Relaxed structures from a DFT study of Sc on W's site in WSe2 (P63/mmc)

They can include metastable forms and reference structures, such as a clean host or a free molecule. Learned potentials proposed many of the starting structures, and made any amorphous part.

A periodic cell (ScSe36W17, charge -1), relaxed in r2SCAN+rVV10:
54
Lattice="9.9001 0 0 4.95 8.5737 0 0 0 13.1509" pbc="T T T"
Se 1.73 0.904 1.617
Se 8.166 0.907 1.611
Se 4.947 0.951 1.615
Se 3.303 3.817 1.631
Se 6.618 3.817 1.636
Se 9.898 3.905 1.617
Se 4.959 6.694 1.64
Se 8.275 6.679 1.596
Se 11.538 6.668 1.61
W 3.33 1.898 3.283
W 6.548 1.895 3.285
Sc 9.883 1.898 3.283
W 4.954 4.769 3.284
W 8.247 4.831 3.284
W 11.557 4.797 3.285
W 6.667 7.582 3.282
W 9.893 7.613 3.284
W 13.151 7.579 3.283
Se 1.73 0.903 4.948
Se 3.304 3.816 4.936
Se 6.618 3.816 4.932
Se 4.961 6.694 4.926
Se 4.946 0.949 4.953
Se 8.168 0.904 4.955
Se 9.898 3.903 4.952
Se 8.274 6.679 4.971
Se 11.54 6.668 4.958
Se 3.298 1.903 8.197
Se 6.599 1.903 8.197
Se 9.899 1.904 8.197
Se 4.949 4.762 8.199
Se 8.249 4.761 8.198
Se 11.548 4.761 8.196
Se 6.599 7.621 8.199
Se 9.9 7.622 8.2
Se 13.198 7.621 8.197
W 1.655 0.958 9.861
W 4.955 0.96 9.861
W 8.255 0.957 9.86
W 3.304 3.814 9.86
W 6.605 3.814 9.861
W 9.906 3.815 9.86
W 4.955 6.674 9.86
W 8.255 6.673 9.86
W 11.557 6.672 9.86
Se 3.298 1.903 11.524
Se 6.599 1.903 11.524
Se 9.898 1.904 11.524
Se 4.948 4.763 11.522
Se 8.25 4.762 11.522
Se 11.548 4.762 11.523
Se 6.599 7.621 11.523
Se 9.901 7.621 11.521
Se 13.198 7.621 11.523

A periodic cell (ScSe36W17, charge -1, atomic moments summing to 1.7 μB), relaxed in r2SCAN+rVV10:
54
Lattice="9.9001 0 0 4.95 8.5737 0 0 0 13.1509" pbc="T T T"
Se 1.735 0.901 1.605
Se 4.97 0.943 1.592
Se 8.193 0.923 1.604
Se 6.603 3.818 1.634
Se 9.9 3.908 1.603
Se 4.956 6.682 1.642
Se 8.274 6.676 1.59
Se 11.543 6.696 1.592
Se 3.27 3.798 1.655
W 3.367 1.846 3.284
W 6.554 1.895 3.284
Sc 9.896 1.904 3.285
W 4.937 4.759 3.284
W 8.224 4.822 3.285
W 11.523 4.851 3.284
W 6.662 7.564 3.284
W 9.9 7.622 3.284
W 13.155 7.594 3.284
Se 3.271 3.798 4.913
Se 6.603 3.817 4.934
Se 4.956 6.682 4.927
Se 1.736 0.901 4.963
Se 4.97 0.941 4.977
Se 8.194 0.921 4.965
Se 9.9 3.907 4.967
Se 8.274 6.676 4.979
Se 11.544 6.695 4.976
Se 3.298 1.904 8.197
Se 6.599 1.904 8.198
Se 9.899 1.904 8.196
Se 4.947 4.762 8.197
Se 8.248 4.761 8.198
Se 11.548 4.761 8.196
Se 6.598 7.62 8.198
Se 9.899 7.621 8.2
Se 13.199 7.622 8.197
W 1.655 0.958 9.86
W 4.955 0.96 9.86
W 8.256 0.958 9.86
W 3.304 3.815 9.859
W 6.604 3.815 9.86
W 9.905 3.815 9.86
W 4.954 6.672 9.859
W 8.254 6.672 9.86
W 11.557 6.672 9.859
Se 3.297 1.903 11.523
Se 6.6 1.904 11.522
Se 9.899 1.904 11.524
Se 4.947 4.761 11.522
Se 8.249 4.761 11.521
Se 11.548 4.762 11.522
Se 6.598 7.62 11.522
Se 9.9 7.62 11.519
Se 13.199 7.621 11.522

A periodic cell (ScSe36W17, charge +1, atomic moments summing to 1.7 μB), relaxed in r2SCAN+rVV10:
54
Lattice="9.9001 0 0 4.95 8.5737 0 0 0 13.1509" pbc="T T T"
Se 1.733 0.897 1.611
Se 4.958 0.941 1.599
Se 8.182 0.912 1.611
Se 3.287 3.803 1.646
Se 6.619 3.81 1.641
Se 9.895 3.914 1.611
Se 4.958 6.686 1.639
Se 8.277 6.684 1.581
Se 11.538 6.684 1.595
W 3.35 1.864 3.286
W 6.544 1.878 3.288
Sc 9.896 1.903 3.285
W 4.948 4.761 3.285
W 8.239 4.849 3.286
W 11.54 4.831 3.284
W 6.667 7.567 3.283
W 9.899 7.621 3.285
W 13.147 7.584 3.282
Se 3.285 3.808 4.923
Se 6.619 3.812 4.93
Se 4.956 6.687 4.928
Se 1.732 0.899 4.958
Se 4.955 0.94 4.973
Se 8.181 0.914 4.959
Se 9.893 3.917 4.959
Se 8.275 6.688 4.988
Se 11.54 6.686 4.973
Se 3.299 1.901 8.201
Se 6.599 1.9 8.201
Se 9.9 1.901 8.199
Se 4.949 4.76 8.203
Se 8.25 4.759 8.2
Se 11.548 4.758 8.198
Se 6.599 7.62 8.202
Se 9.899 7.62 8.204
Se 13.2 7.62 8.2
W 1.655 0.959 9.86
W 4.955 0.96 9.861
W 8.256 0.958 9.859
W 3.304 3.814 9.859
W 6.606 3.815 9.859
W 9.906 3.816 9.857
W 4.955 6.675 9.859
W 8.254 6.672 9.859
W 11.557 6.672 9.857
Se 3.295 1.905 11.52
Se 6.599 1.905 11.518
Se 9.897 1.906 11.519
Se 4.947 4.763 11.516
Se 8.249 4.763 11.516
Se 11.546 4.764 11.517
Se 6.598 7.623 11.518
Se 9.899 7.62 11.514
Se 13.196 7.622 11.517

A periodic cell (ScSe36W17, atomic moments summing to 0.8 μB), relaxed in r2SCAN+rVV10:
54
Lattice="9.9001 0 0 4.95 8.5737 0 0 0 13.1509" pbc="T T T"
Se 1.751 0.891 1.612
Se 4.972 0.944 1.606
Se 8.195 0.913 1.609
Se 3.293 3.804 1.645
Se 6.617 3.817 1.633
Se 9.906 3.908 1.609
Se 4.968 6.692 1.645
Se 8.29 6.672 1.578
Se 11.548 6.682 1.598
W 3.368 1.867 3.287
W 6.567 1.898 3.287
Sc 9.906 1.9 3.289
W 4.956 4.764 3.287
W 8.24 4.833 3.287
W 11.541 4.832 3.287
W 6.701 7.555 3.286
W 9.906 7.613 3.287
W 13.152 7.592 3.287
Se 3.293 3.804 4.929
Se 6.616 3.816 4.941
Se 4.968 6.692 4.928
Se 1.752 0.89 4.962
Se 4.973 0.943 4.967
Se 8.194 0.911 4.966
Se 9.907 3.909 4.966
Se 8.29 6.671 4.996
Se 11.549 6.681 4.975
Se 3.299 1.904 8.195
Se 6.6 1.905 8.196
Se 9.9 1.904 8.194
Se 4.947 4.762 8.196
Se 8.249 4.761 8.197
Se 11.549 4.762 8.195
Se 6.599 7.621 8.198
Se 9.901 7.622 8.198
Se 13.199 7.621 8.196
W 1.654 0.957 9.859
W 4.954 0.959 9.859
W 8.255 0.958 9.858
W 3.303 3.814 9.858
W 6.603 3.815 9.859
W 9.905 3.814 9.857
W 4.953 6.673 9.858
W 8.253 6.672 9.858
W 11.555 6.672 9.858
Se 3.298 1.905 11.522
Se 6.599 1.905 11.521
Se 9.899 1.905 11.523
Se 4.947 4.763 11.521
Se 8.249 4.762 11.518
Se 11.548 4.763 11.521
Se 6.598 7.621 11.52
Se 9.901 7.622 11.518
Se 13.199 7.622 11.52

A periodic cell (ScSe36W17, atomic moments summing to 2.5 μB), relaxed in r2SCAN+rVV10:
54
Lattice="9.9001 0 0 4.95 8.5737 0 0 0 13.1509" pbc="T T T"
Se 1.726 0.906 1.6
Se 4.959 0.941 1.593
Se 8.189 0.919 1.603
Se 3.286 3.805 1.648
Se 6.614 3.811 1.641
Se 9.898 3.905 1.599
Se 4.955 6.683 1.642
Se 8.273 6.684 1.592
Se 11.539 6.687 1.592
W 3.353 1.861 3.285
W 6.543 1.877 3.286
Sc 9.899 1.904 3.285
W 4.946 4.759 3.284
W 8.246 4.833 3.285
W 11.539 4.832 3.284
W 6.657 7.582 3.284
W 9.904 7.624 3.284
W 13.145 7.587 3.283
Se 3.285 3.806 4.921
Se 6.615 3.812 4.928
Se 4.954 6.682 4.926
Se 1.727 0.906 4.97
Se 4.958 0.939 4.976
Se 8.189 0.919 4.966
Se 9.898 3.904 4.97
Se 8.273 6.684 4.977
Se 11.54 6.687 4.976
Se 3.299 1.903 8.2
Se 6.599 1.903 8.2
Se 9.899 1.903 8.198
Se 4.948 4.761 8.199
Se 8.249 4.761 8.199
Se 11.548 4.76 8.198
Se 6.598 7.62 8.2
Se 9.898 7.62 8.203
Se 13.2 7.621 8.199
W 1.655 0.958 9.86
W 4.955 0.96 9.861
W 8.256 0.958 9.859
W 3.305 3.815 9.859
W 6.605 3.815 9.859
W 9.905 3.815 9.859
W 4.955 6.673 9.86
W 8.253 6.672 9.859
W 11.557 6.672 9.859
Se 3.296 1.904 11.521
Se 6.6 1.905 11.52
Se 9.898 1.904 11.521
Se 4.947 4.762 11.52
Se 8.248 4.762 11.519
Se 11.548 4.763 11.519
Se 6.598 7.621 11.52
Se 9.898 7.62 11.517
Se 13.198 7.621 11.52

A periodic cell (ScSe36W17, charge -2, atomic moments summing to 0.8 μB), relaxed in r2SCAN+rVV10:
54
Lattice="9.9001 0 0 4.95 8.5737 0 0 0 13.1509" pbc="T T T"
Se 1.732 0.913 1.609
Se 4.96 0.95 1.611
Se 8.19 0.913 1.608
Se 3.312 3.813 1.638
Se 6.628 3.814 1.641
Se 9.912 3.891 1.61
Se 4.97 6.687 1.645
Se 8.281 6.678 1.609
Se 11.553 6.67 1.61
W 3.346 1.891 3.288
W 6.559 1.889 3.288
Sc 9.902 1.895 3.29
W 4.964 4.765 3.288
W 8.262 4.818 3.288
W 11.564 4.8 3.288
W 6.665 7.59 3.288
W 9.908 7.615 3.287
W 13.164 7.581 3.288
Se 3.312 3.813 4.937
Se 6.628 3.813 4.933
Se 4.971 6.686 4.931
Se 1.735 0.91 4.969
Se 4.96 0.947 4.964
Se 8.189 0.91 4.969
Se 9.912 3.891 4.968
Se 8.282 6.678 4.966
Se 11.554 6.67 4.965
Se 3.298 1.905 8.192
Se 6.599 1.904 8.192
Se 9.898 1.905 8.191
Se 4.949 4.763 8.193
Se 8.249 4.762 8.193
Se 11.548 4.762 8.191
Se 6.598 7.621 8.193
Se 9.899 7.622 8.195
Se 13.198 7.622 8.191
W 1.655 0.958 9.857
W 4.954 0.961 9.858
W 8.255 0.958 9.857
W 3.304 3.815 9.857
W 6.604 3.815 9.857
W 9.905 3.816 9.857
W 4.954 6.673 9.857
W 8.253 6.673 9.857
W 11.557 6.672 9.857
Se 3.297 1.904 11.523
Se 6.6 1.903 11.523
Se 9.899 1.904 11.523
Se 4.949 4.762 11.522
Se 8.249 4.762 11.521
Se 11.549 4.762 11.522
Se 6.598 7.622 11.522
Se 9.9 7.62 11.519
Se 13.199 7.622 11.522

A periodic cell (ScSe36W17, charge -3), relaxed in r2SCAN+rVV10:
54
Lattice="9.9001 0 0 4.95 8.5737 0 0 0 13.1509" pbc="T T T"
Se 1.728 0.921 1.592
Se 8.205 0.929 1.601
Se 4.972 0.953 1.594
Se 3.3 3.811 1.649
Se 6.62 3.819 1.641
Se 9.912 3.898 1.592
Se 4.967 6.683 1.644
Se 8.274 6.684 1.625
Se 11.559 6.692 1.601
W 3.36 1.869 3.286
W 6.555 1.891 3.287
Sc 9.901 1.903 3.285
W 4.957 4.767 3.287
W 8.264 4.806 3.285
W 11.548 4.828 3.286
W 6.642 7.607 3.288
W 9.918 7.633 3.287
W 13.17 7.588 3.29
Se 3.3 3.811 4.924
Se 6.622 3.82 4.929
Se 4.967 6.681 4.934
Se 8.273 6.683 4.948
Se 1.728 0.922 4.979
Se 8.202 0.924 4.979
Se 4.972 0.951 4.979
Se 9.912 3.893 4.979
Se 11.559 6.689 4.974
Se 3.311 1.911 8.195
Se 6.613 1.911 8.195
Se 9.912 1.913 8.194
Se 4.961 4.77 8.193
Se 8.261 4.769 8.196
Se 11.561 4.769 8.194
Se 6.609 7.627 8.196
Se 9.911 7.629 8.198
Se 13.212 7.631 8.193
W 1.668 0.964 9.861
W 4.968 0.968 9.864
W 8.269 0.965 9.863
W 3.319 3.822 9.863
W 6.615 3.821 9.862
W 9.918 3.824 9.864
W 4.966 6.678 9.863
W 8.265 6.679 9.863
W 11.571 6.679 9.862
Se 3.311 1.911 11.531
Se 6.614 1.91 11.533
Se 9.913 1.911 11.531
Se 4.962 4.769 11.533
Se 8.26 4.769 11.53
Se 11.562 4.77 11.53
Se 6.61 7.628 11.53
Se 9.912 7.627 11.528
Se 13.212 7.629 11.53

A periodic cell (ScSe76W37, charge +1, atomic moments summing to 1.6 μB), relaxed in r2SCAN+rVV10:
114
Lattice="-11.5501 -8.5737 0 -13.2001 5.7158 0 -6.6001 0 -13.1509" pbc="T T T"
Se -16.402 -7.682 -11.535
Se -24.732 -4.771 -11.529
Se -21.429 -4.777 -11.502
Se -14.879 -4.781 -11.499
Se -18.156 -4.642 -11.532
Se -26.343 -1.935 -11.545
Se -23.086 -1.91 -11.53
Se -13.221 -1.925 -11.53
Se -9.958 -1.95 -11.544
Se -19.814 -1.836 -11.544
Se -16.498 -1.844 -11.546
Se -24.767 0.933 -11.531
Se -11.613 0.925 -11.549
Se -8.358 0.891 -11.535
Se -21.462 0.969 -11.533
Se -18.161 0.974 -11.529
Se -14.854 0.951 -11.532
Se -19.807 3.835 -11.504
Se -16.457 3.771 -11.545
Sc -18.155 -6.672 -9.863
W -14.757 -6.729 -9.862
W -26.382 -3.829 -9.862
W -23.085 -3.815 -9.863
W -13.214 -3.828 -9.863
W -19.805 -3.695 -9.862
W -16.504 -3.699 -9.861
W -24.733 -0.965 -9.862
W -11.581 -0.967 -9.864
W -8.351 -1.013 -9.865
W -21.461 -0.927 -9.863
W -18.155 -0.926 -9.862
W -14.852 -0.944 -9.862
W -10.003 1.848 -9.865
W -23.126 1.883 -9.864
W -19.813 1.92 -9.863
W -16.496 1.896 -9.862
W -13.214 1.899 -9.863
W -18.063 4.705 -9.862
Se -16.404 -7.683 -8.189
Se -21.43 -4.779 -8.225
Se -14.878 -4.781 -8.225
Se -11.566 -4.782 -8.194
Se -18.157 -4.645 -8.192
Se -26.343 -1.935 -8.18
Se -23.085 -1.911 -8.195
Se -13.22 -1.924 -8.196
Se -9.959 -1.949 -8.185
Se -19.815 -1.837 -8.181
Se -16.498 -1.845 -8.178
Se -11.612 0.924 -8.179
Se -8.361 0.889 -8.194
Se -21.463 0.969 -8.194
Se -18.162 0.975 -8.196
Se -14.854 0.951 -8.193
Se -19.811 3.835 -8.223
Se -16.457 3.771 -8.179
Se -13.182 3.801 -8.196
Se -18.149 -6.668 -4.953
Se -23.099 -3.81 -4.95
Se -19.799 -3.81 -4.951
Se -16.498 -3.81 -4.95
Se -21.45 -0.952 -4.95
Se -8.249 -0.952 -4.952
Se -4.949 -0.953 -4.95
Se -19.799 1.908 -4.952
Se -9.901 1.906 -4.952
Se -14.848 -6.669 -4.949
Se -11.549 -6.668 -4.947
Se -13.2 -3.811 -4.949
Se -9.9 -3.81 -4.95
Se -18.148 -0.952 -4.949
Se -14.849 -0.952 -4.949
Se -11.55 -0.951 -4.949
Se -16.499 1.906 -4.949
Se -13.2 1.907 -4.948
Se -14.85 4.764 -4.948
W -13.2 -7.621 -3.285
W -21.45 -4.762 -3.288
W -18.148 -4.763 -3.289
W -14.85 -4.764 -3.286
W -11.55 -4.763 -3.285
W -8.249 -4.762 -3.289
W -23.099 -1.904 -3.286
W -19.799 -1.904 -3.289
W -16.499 -1.906 -3.287
W -13.2 -1.905 -3.287
W -9.899 -1.905 -3.289
W -6.6 -1.906 -3.288
W -18.149 0.954 -3.289
W -14.85 0.952 -3.286
W -11.551 0.954 -3.286
W -8.25 0.954 -3.29
W -4.949 0.952 -3.288
W -16.5 3.811 -3.286
W -13.199 3.812 -3.287
Se -14.851 -6.67 -1.623
Se -11.549 -6.668 -1.621
Se -23.099 -3.81 -1.624
Se -19.8 -3.81 -1.627
Se -16.5 -3.812 -1.624
Se -13.2 -3.811 -1.624
Se -9.899 -3.81 -1.625
Se -6.601 -3.812 -1.625
Se -21.449 -0.952 -1.625
Se -18.15 -0.953 -1.626
Se -14.851 -0.954 -1.624
Se -11.55 -0.953 -1.626
Se -8.25 -0.952 -1.627
Se -4.951 -0.953 -1.625
Se -16.501 1.904 -1.625
Se -13.201 1.907 -1.624
Se -9.9 1.906 -1.626
Se -6.601 1.905 -1.627
Se -14.851 4.763 -1.623

A periodic cell (ScSe76W37, charge -1, atomic moments summing to 1.7 μB), relaxed in r2SCAN+rVV10:
114
Lattice="-11.5501 -8.5737 0 -13.2001 5.7158 0 -6.6001 0 -13.1509" pbc="T T T"
Se -26.346 -1.934 -11.551
Se -16.404 -7.679 -11.54
Se -24.736 -4.774 -11.527
Se -21.448 -4.768 -11.524
Se -14.887 -4.782 -11.493
Se -18.151 -4.654 -11.543
Se -23.087 -1.907 -11.526
Se -19.812 -1.863 -11.528
Se -13.221 -1.919 -11.531
Se -9.949 -1.94 -11.535
Se -16.499 -1.845 -11.549
Se -24.771 0.938 -11.53
Se -11.588 0.937 -11.53
Se -8.341 0.896 -11.543
Se -21.465 0.967 -11.533
Se -18.164 0.974 -11.525
Se -14.853 0.952 -11.533
Se -19.809 3.831 -11.509
Se -16.464 3.78 -11.544
Sc -18.159 -6.667 -9.864
W -14.754 -6.736 -9.863
W -26.382 -3.822 -9.863
W -23.09 -3.817 -9.863
W -19.835 -3.756 -9.864
W -13.215 -3.819 -9.863
W -16.525 -3.698 -9.863
W -24.74 -0.965 -9.863
W -11.582 -0.971 -9.863
W -8.328 -0.989 -9.864
W -21.455 -0.924 -9.863
W -18.148 -0.928 -9.863
W -14.855 -0.942 -9.863
W -23.128 1.886 -9.863
W -19.821 1.922 -9.863
W -16.492 1.902 -9.863
W -13.216 1.895 -9.863
W -9.955 1.894 -9.863
W -18.084 4.696 -9.864
Se -16.404 -7.68 -8.188
Se -21.447 -4.767 -8.203
Se -14.887 -4.782 -8.234
Se -11.571 -4.778 -8.197
Se -18.15 -4.654 -8.184
Se -26.346 -1.934 -8.176
Se -23.087 -1.907 -8.201
Se -19.811 -1.864 -8.199
Se -13.221 -1.919 -8.195
Se -9.948 -1.94 -8.192
Se -16.499 -1.845 -8.177
Se -11.587 0.937 -8.196
Se -8.34 0.897 -8.185
Se -21.465 0.967 -8.194
Se -18.163 0.975 -8.202
Se -14.853 0.952 -8.193
Se -19.809 3.832 -8.218
Se -16.464 3.78 -8.182
Se -13.186 3.8 -8.199
Se -18.149 -6.669 -4.957
Se -14.848 -6.668 -4.951
Se -23.1 -3.81 -4.951
Se -19.801 -3.811 -4.953
Se -16.499 -3.81 -4.953
Se -13.2 -3.812 -4.951
Se -9.901 -3.811 -4.951
Se -21.451 -0.953 -4.951
Se -18.15 -0.952 -4.952
Se -14.849 -0.952 -4.951
Se -11.55 -0.952 -4.952
Se -8.25 -0.953 -4.954
Se -4.95 -0.953 -4.953
Se -19.8 1.906 -4.953
Se -16.5 1.906 -4.951
Se -13.201 1.906 -4.951
Se -9.901 1.906 -4.954
Se -11.549 -6.668 -4.948
Se -14.85 4.764 -4.949
W -13.199 -7.62 -3.284
W -21.45 -4.763 -3.288
W -18.149 -4.763 -3.291
W -14.85 -4.763 -3.287
W -11.55 -4.763 -3.285
W -8.249 -4.763 -3.289
W -23.099 -1.905 -3.285
W -19.8 -1.905 -3.288
W -16.499 -1.905 -3.288
W -13.199 -1.906 -3.287
W -9.899 -1.905 -3.289
W -6.599 -1.905 -3.288
W -18.15 0.954 -3.288
W -14.849 0.953 -3.287
W -11.55 0.954 -3.288
W -8.249 0.953 -3.292
W -4.949 0.953 -3.289
W -16.5 3.811 -3.286
W -13.199 3.811 -3.287
Se -14.851 -6.668 -1.622
Se -11.549 -6.668 -1.618
Se -23.1 -3.811 -1.621
Se -19.799 -3.811 -1.626
Se -16.501 -3.811 -1.623
Se -13.2 -3.81 -1.621
Se -9.898 -3.81 -1.623
Se -6.601 -3.811 -1.623
Se -21.449 -0.952 -1.623
Se -18.149 -0.953 -1.625
Se -14.85 -0.953 -1.623
Se -11.549 -0.952 -1.624
Se -8.249 -0.951 -1.626
Se -4.95 -0.952 -1.623
Se -16.5 1.905 -1.623
Se -13.199 1.906 -1.622
Se -9.899 1.905 -1.626
Se -6.6 1.905 -1.627
Se -14.85 4.763 -1.621

A periodic cell (ScSe76W37, atomic moments summing to 0.8 μB), relaxed in r2SCAN+rVV10:
114
Lattice="-11.5501 -8.5737 0 -13.2001 5.7158 0 -6.6001 0 -13.1509" pbc="T T T"
Se -16.385 -7.677 -11.53
Se -24.724 -4.763 -11.525
Se -21.43 -4.762 -11.514
Se -14.874 -4.772 -11.499
Se -18.145 -4.637 -11.528
Se -26.335 -1.925 -11.543
Se -23.078 -1.899 -11.526
Se -13.215 -1.913 -11.53
Se -9.951 -1.939 -11.539
Se -19.804 -1.839 -11.529
Se -16.489 -1.835 -11.543
Se -24.763 0.945 -11.527
Se -11.594 0.94 -11.534
Se -8.345 0.899 -11.529
Se -21.456 0.98 -11.531
Se -18.155 0.985 -11.526
Se -14.846 0.96 -11.532
Se -19.798 3.848 -11.501
Se -16.446 3.781 -11.547
Sc -18.142 -6.665 -9.86
W -14.743 -6.712 -9.861
W -26.375 -3.819 -9.861
W -23.072 -3.807 -9.861
W -13.212 -3.814 -9.861
W -19.811 -3.723 -9.86
W -16.507 -3.695 -9.861
W -24.726 -0.956 -9.861
W -11.576 -0.964 -9.862
W -8.341 -0.991 -9.862
W -21.453 -0.913 -9.861
W -18.141 -0.913 -9.861
W -14.844 -0.933 -9.861
W -23.12 1.895 -9.861
W -19.809 1.933 -9.861
W -16.487 1.908 -9.861
W -13.209 1.906 -9.861
W -9.97 1.887 -9.861
W -18.052 4.704 -9.861
Se -16.385 -7.678 -8.191
Se -21.43 -4.763 -8.207
Se -14.873 -4.772 -8.222
Se -11.563 -4.77 -8.195
Se -18.145 -4.638 -8.193
Se -26.334 -1.926 -8.178
Se -23.077 -1.899 -8.195
Se -13.215 -1.913 -8.193
Se -9.95 -1.939 -8.185
Se -19.804 -1.839 -8.193
Se -16.488 -1.834 -8.178
Se -11.594 0.94 -8.189
Se -8.346 0.899 -8.194
Se -21.456 0.98 -8.192
Se -18.155 0.985 -8.196
Se -14.846 0.96 -8.191
Se -19.798 3.848 -8.221
Se -16.446 3.781 -8.175
Se -13.173 3.81 -8.198
Se -18.149 -6.669 -4.955
Se -19.8 -3.81 -4.952
Se -16.498 -3.811 -4.951
Se -18.149 -0.953 -4.951
Se -8.25 -0.953 -4.952
Se -4.949 -0.953 -4.951
Se -19.8 1.907 -4.951
Se -9.901 1.906 -4.952
Se -14.848 -6.669 -4.95
Se -11.55 -6.668 -4.946
Se -23.099 -3.81 -4.949
Se -13.2 -3.812 -4.948
Se -9.901 -3.811 -4.948
Se -21.451 -0.952 -4.949
Se -14.849 -0.953 -4.949
Se -11.55 -0.952 -4.949
Se -16.5 1.905 -4.949
Se -13.2 1.906 -4.949
Se -14.85 4.764 -4.947
W -13.199 -7.62 -3.283
W -21.45 -4.762 -3.288
W -18.149 -4.763 -3.289
W -14.849 -4.764 -3.285
W -11.55 -4.763 -3.283
W -8.249 -4.763 -3.287
W -23.099 -1.905 -3.284
W -19.8 -1.905 -3.288
W -16.499 -1.906 -3.287
W -13.2 -1.906 -3.286
W -9.899 -1.905 -3.287
W -6.6 -1.905 -3.287
W -18.15 0.953 -3.288
W -14.85 0.953 -3.286
W -11.55 0.954 -3.285
W -8.249 0.953 -3.29
W -4.949 0.953 -3.289
W -16.5 3.811 -3.286
W -13.199 3.812 -3.286
Se -14.851 -6.669 -1.621
Se -11.549 -6.669 -1.617
Se -23.099 -3.81 -1.621
Se -19.799 -3.81 -1.626
Se -16.5 -3.812 -1.623
Se -13.2 -3.81 -1.62
Se -9.899 -3.81 -1.622
Se -6.601 -3.811 -1.623
Se -21.448 -0.952 -1.622
Se -18.15 -0.953 -1.625
Se -14.851 -0.953 -1.623
Se -11.55 -0.953 -1.623
Se -8.25 -0.951 -1.625
Se -4.95 -0.952 -1.624
Se -16.501 1.905 -1.624
Se -13.2 1.907 -1.622
Se -9.899 1.906 -1.625
Se -6.6 1.905 -1.626
Se -14.851 4.763 -1.62

A periodic cell (ScSe76W37, charge -2, atomic moments summing to 0.8 μB), relaxed in r2SCAN+rVV10:
114
Lattice="-11.5501 -8.5737 0 -13.2001 5.7158 0 -6.6001 0 -13.1509" pbc="T T T"
Se -16.397 -7.673 -11.537
Se -24.716 -4.77 -11.525
Se -21.418 -4.771 -11.508
Se -14.855 -4.774 -11.509
Se -18.139 -4.656 -11.536
Se -26.344 -1.923 -11.53
Se -23.068 -1.907 -11.525
Se -19.794 -1.854 -11.532
Se -16.484 -1.861 -11.531
Se -13.205 -1.919 -11.524
Se -9.927 -1.934 -11.531
Se -24.75 0.938 -11.525
Se -11.578 0.934 -11.532
Se -8.331 0.9 -11.537
Se -21.445 0.973 -11.525
Se -18.141 0.976 -11.525
Se -14.838 0.953 -11.532
Se -19.789 3.832 -11.509
Se -16.451 3.786 -11.532
Sc -18.138 -6.671 -9.859
W -14.771 -6.696 -9.86
W -26.362 -3.825 -9.86
W -23.071 -3.813 -9.86
W -13.201 -3.824 -9.86
W -19.797 -3.734 -9.86
W -16.479 -3.74 -9.86
W -24.716 -0.966 -9.86
W -11.563 -0.968 -9.86
W -8.296 -0.996 -9.86
W -21.437 -0.926 -9.86
W -18.139 -0.922 -9.86
W -14.839 -0.937 -9.86
W -23.112 1.894 -9.86
W -19.793 1.923 -9.86
W -16.474 1.899 -9.86
W -13.201 1.897 -9.86
W -9.955 1.878 -9.86
W -18.081 4.72 -9.86
Se -16.396 -7.673 -8.182
Se -21.418 -4.771 -8.212
Se -14.855 -4.774 -8.21
Se -11.55 -4.778 -8.195
Se -18.139 -4.656 -8.184
Se -26.344 -1.923 -8.189
Se -23.068 -1.907 -8.195
Se -19.794 -1.854 -8.189
Se -16.485 -1.861 -8.189
Se -13.205 -1.919 -8.196
Se -9.927 -1.934 -8.189
Se -11.578 0.934 -8.188
Se -8.331 0.899 -8.183
Se -21.445 0.972 -8.196
Se -18.141 0.976 -8.195
Se -14.838 0.953 -8.188
Se -19.79 3.832 -8.211
Se -16.451 3.786 -8.188
Se -13.166 3.804 -8.195
Se -18.149 -6.668 -4.958
Se -14.848 -6.668 -4.952
Se -19.801 -3.81 -4.954
Se -16.499 -3.811 -4.954
Se -18.15 -0.953 -4.952
Se -14.849 -0.953 -4.95
Se -11.55 -0.953 -4.951
Se -8.25 -0.954 -4.954
Se -4.949 -0.953 -4.954
Se -19.801 1.905 -4.952
Se -16.5 1.906 -4.95
Se -13.2 1.907 -4.95
Se -9.901 1.906 -4.954
Se -11.549 -6.668 -4.946
Se -23.1 -3.809 -4.95
Se -13.199 -3.812 -4.95
Se -9.901 -3.812 -4.949
Se -21.452 -0.953 -4.949
Se -14.85 4.765 -4.95
W -13.2 -7.62 -3.282
W -21.45 -4.762 -3.287
W -18.15 -4.763 -3.291
W -14.85 -4.763 -3.286
W -11.55 -4.763 -3.281
W -8.25 -4.763 -3.285
W -23.1 -1.905 -3.281
W -19.8 -1.905 -3.286
W -16.5 -1.906 -3.287
W -13.199 -1.906 -3.285
W -9.899 -1.905 -3.287
W -6.599 -1.905 -3.288
W -18.15 0.953 -3.287
W -14.85 0.953 -3.286
W -11.549 0.953 -3.287
W -8.25 0.953 -3.292
W -4.949 0.954 -3.29
W -16.5 3.812 -3.286
W -13.2 3.812 -3.285
Se -14.852 -6.668 -1.62
Se -11.55 -6.669 -1.614
Se -23.1 -3.811 -1.619
Se -19.799 -3.811 -1.623
Se -16.501 -3.812 -1.623
Se -13.201 -3.811 -1.619
Se -9.899 -3.81 -1.619
Se -6.6 -3.81 -1.621
Se -21.449 -0.952 -1.619
Se -18.149 -0.953 -1.623
Se -14.85 -0.953 -1.622
Se -11.549 -0.952 -1.622
Se -8.249 -0.951 -1.624
Se -4.95 -0.951 -1.623
Se -16.5 1.905 -1.622
Se -13.2 1.906 -1.621
Se -9.899 1.905 -1.624
Se -6.6 1.906 -1.627
Se -14.85 4.763 -1.619
